Relaxed structures: InAl3B2N6

In InAl3B2N6, every In atom was replaced by Sc or Y. Each began in the structure of InAl3B2N6, and the atoms and the lattice relaxed within its symmetry.

YAl3B2N6 (P3m1), held on the lattice of InAl3B2N6, relaxed in PBE (GPAW):
{"group": "P3m1", "cell": {"a": 3.04, "c": 14.941}, "sites": [["Al", "1c", "2/3", "1/3", 0.1967], ["Al", "1c", "2/3", "1/3", 0.4987], ["Al", "1c", "2/3", "1/3", 0.8009], ["B", "1b", "1/3", "2/3", 0.3577], ["B", "1b", "1/3", "2/3", 0.66], ["N", "1b", "1/3", "2/3", 0.1521], ["N", "1b", "1/3", "2/3", 0.4583], ["N", "1b", "1/3", "2/3", 0.7606], ["N", "1c", "2/3", "1/3", 0.3238], ["N", "1c", "2/3", "1/3", 0.6257], ["N", "1c", "2/3", "1/3", 0.9251], ["Y", "1b", "1/3", "2/3", 0.0003]]}
